Relaxed structures: ZnAl2SnN4

In ZnAl2SnN4, one Sn atom in 4 was replaced by In or Bi. All runs used one cell of 32 atoms, in which the atoms and the lattice relaxed.

In substituting for Sn in ZnAl2SnN4 (Pm), 1 in 4, spin-polarized, relaxed in r2SCAN:
32
Lattice="5.3123 0 5.5939 -5.3067 0 5.5886 -5.3095 -6.4289 -0.0027" pbc="T T T"
Al -2.658 -3.212 1.798
N -0.748 -0.006 1.839
Sn -5.318 -4.822 2.832
N -3.22 -4.822 2.786
N -3.214 -1.603 2.789
Sn -0.003 -1.631 2.817
Al -7.934 -4.822 4.686
N -6.048 -4.822 4.702
Al -2.655 -4.822 4.719
N -0.787 -4.822 4.743
Al -2.643 -1.612 4.712
N -0.756 -1.639 4.688
Al 2.666 -1.603 4.715
Zn -10.551 -6.416 5.569
N -8.521 -6.426 5.577
Zn -5.259 -3.206 5.582
N -3.215 -3.208 5.595
Zn 0.068 -3.228 5.574
N 2.098 -3.217 5.582
Zn 0.051 -0.009 5.585
N 2.094 -0.006 5.598
Al -2.647 -6.414 7.402
N -6.102 -3.175 7.39
Al -2.647 -3.229 7.402
N -0.745 -3.209 7.431
Al -2.655 -0.003 7.39
N -0.792 -0.04 7.393
In -5.28 -4.822 8.401
N -3.119 -4.822 8.377
N -3.211 -1.612 8.38
Sn 0 -1.583 8.408
N -0.753 -1.576 10.279

In substituting for Sn in ZnAl2SnN4 (Pm), 1 in 4, spin-polarized, relaxed in PBEsol (doubtful):
32
Lattice="5.3036 0 5.5862 -5.302 0 5.5847 -5.3028 -6.432 -0.0007" pbc="T T T"
Al -2.661 -3.214 1.798
N -0.745 -0.007 1.828
Sn -5.313 -4.824 2.831
N -3.216 -4.824 2.785
N -3.208 -1.603 2.788
Sn -0.004 -1.632 2.818
Al -7.936 -4.824 4.686
N -6.039 -4.824 4.711
Al -2.642 -4.824 4.714
N -0.776 -4.824 4.747
Al -2.643 -1.608 4.708
N -0.75 -1.62 4.695
Al 2.66 -1.608 4.709
Zn -10.545 -6.417 5.557
N -8.522 -6.429 5.574
Zn -5.246 -3.209 5.578
N -3.22 -3.209 5.587
Zn 0.06 -3.231 5.559
N 2.083 -3.219 5.575
Zn 0.057 -0.007 5.578
N 2.082 -0.007 5.588
Al -2.651 -6.418 7.394
N -6.091 -3.181 7.378
Al -2.651 -3.23 7.394
N -0.744 -3.209 7.413
Al -2.66 -0.002 7.383
N -0.788 -0.035 7.379
In -5.277 -4.824 8.406
N -3.119 -4.824 8.369
N -3.207 -1.613 8.373
Sn -0.003 -1.584 8.403
N -0.749 -1.596 10.281

In substituting for Sn in ZnAl2SnN4 (Pm), 1 in 4, spin-polarized, relaxed in HSE06:
32
Lattice="5.3064 0 5.6076 -5.2943 0 5.5962 -5.3003 -6.4247 -0.0057" pbc="T T T"
Al -2.648 -3.21 1.802
N -0.742 -0.005 1.853
Sn -5.314 -4.819 2.837
N -3.224 -4.819 2.79
N -3.213 -1.602 2.792
Sn -0.003 -1.631 2.823
Al -7.905 -4.819 4.689
N -6.028 -4.819 4.696
Al -2.678 -4.819 4.725
N -0.799 -4.819 4.73
N -0.75 -1.667 4.681
Al -2.63 -1.617 4.717
Al 2.67 -1.596 4.723
N -8.491 -6.421 5.584
Zn -5.263 -3.196 5.584
N -3.206 -3.206 5.607
Zn 0.089 -3.209 5.609
N 2.109 -3.216 5.596
Zn -5.212 -0.003 5.603
Zn 0.037 -0.016 5.59
N 2.094 -0.006 5.613
Al -2.638 -6.411 7.414
N -6.082 -3.171 7.408
Al -2.638 -3.226 7.414
Al -2.642 -0.002 7.404
N -0.782 -0.041 7.414
N -0.736 -3.207 7.455
In -5.265 -4.819 8.395
N -3.114 -4.819 8.392
N -3.207 -1.61 8.394
Sn 0.003 -1.581 8.424
N -0.744 -1.546 10.283

Bi substituting for Sn in ZnAl2SnN4 (Pm), 1 in 4, spin-polarized, relaxed in r2SCAN:
32
Lattice="5.3488 0 5.5831 -5.3445 0 5.579 -5.3466 -6.4932 -0.0021" pbc="T T T"
Al -2.74 -3.238 1.792
N -0.725 -0.017 1.829
Sn -5.389 -4.87 2.837
N -3.266 -4.87 2.778
N -3.248 -1.609 2.776
Sn -0.005 -1.633 2.832
Al -7.928 -4.87 4.719
N -6.052 -4.87 4.73
Al -2.708 -4.87 4.722
Al -2.648 -1.617 4.705
N -0.77 -1.632 4.681
Al 2.698 -1.63 4.707
N -0.837 -4.87 4.766
Zn 0.054 -3.245 5.542
Zn -5.293 -0.002 5.54
N -8.584 -6.483 5.552
N 2.109 -3.257 5.556
Zn -5.295 -3.216 5.554
N -3.238 -3.23 5.586
Zn 0.052 -0.031 5.556
N 2.108 -0.017 5.588
N -6.205 -3.176 7.376
Al -2.619 -3.235 7.37
N -0.723 -3.229 7.41
N -0.858 -0.07 7.378
Al -2.737 -0.009 7.373
Al 2.727 -0.012 7.372
Bi -5.327 -4.87 8.408
N -2.959 -4.87 8.358
N -3.246 -1.638 8.357
Sn -0.003 -1.613 8.413
N -0.768 -1.615 10.262

Bi substituting for Sn in ZnAl2SnN4 (Pm), 1 in 4, spin-polarized, relaxed in PBEsol:
32
Lattice="5.3376 0 5.5819 -5.3358 0 5.5803 -5.3367 -6.4959 -0.0008" pbc="T T T"
Al -2.738 -3.239 1.793
N -0.72 -0.017 1.821
Sn -5.38 -4.872 2.84
N -3.255 -4.872 2.781
N -3.238 -1.61 2.779
Sn -0.006 -1.634 2.834
Al -7.92 -4.872 4.72
N -6.038 -4.872 4.738
Al -2.707 -4.872 4.723
Al -2.647 -1.617 4.705
N -0.764 -1.633 4.691
Al 2.689 -1.631 4.706
N -0.83 -4.872 4.784
Zn 0.057 -3.245 5.542
Zn -5.28 -0.003 5.541
N -8.576 -6.485 5.552
N 2.097 -3.259 5.554
Zn -5.282 -3.218 5.553
N -3.241 -3.231 5.584
Zn 0.055 -0.03 5.554
N 2.096 -0.017 5.584
N -6.187 -3.176 7.364
Al -2.622 -3.236 7.37
N -0.719 -3.231 7.402
N -0.85 -0.072 7.365
Al -2.737 -0.009 7.374
Al 2.715 -0.012 7.371
Bi -5.321 -4.872 8.414
N -2.973 -4.872 8.36
N -3.237 -1.638 8.36
Sn -0.005 -1.614 8.415
N -0.763 -1.615 10.272

Bi substituting for Sn in ZnAl2SnN4 (Pm), 1 in 4, spin-polarized, relaxed in HSE06:
32
Lattice="5.3375 0 5.5867 -5.3308 0 5.5803 -5.3341 -6.491 -0.0032" pbc="T T T"
Al -2.733 -3.237 1.794
N -0.718 -0.017 1.84
Sn -5.378 -4.868 2.836
N -3.267 -4.868 2.778
N -3.247 -1.607 2.776
Sn -0.007 -1.633 2.831
Al -7.906 -4.868 4.72
N -6.034 -4.868 4.72
Al -2.698 -4.868 4.721
N -0.83 -4.868 4.744
Al -2.639 -1.616 4.706
N -0.764 -1.63 4.673
Al 2.695 -1.63 4.71
Zn 0.048 -3.243 5.545
Zn -5.286 -0.002 5.542
N -8.559 -6.481 5.555
N 2.109 -3.256 5.561
Zn -5.287 -3.216 5.558
N -3.225 -3.229 5.589
Zn 0.047 -0.029 5.561
N 2.109 -0.017 5.592
N -6.185 -3.181 7.395
Al -2.611 -3.233 7.373
N -0.715 -3.229 7.423
N -0.851 -0.065 7.398
Al -2.73 -0.008 7.377
Al 2.723 -0.012 7.376
Bi -5.312 -4.868 8.405
N -2.953 -4.868 8.361
N -3.244 -1.638 8.36
Sn -0.004 -1.613 8.415
N -0.761 -1.615 10.256
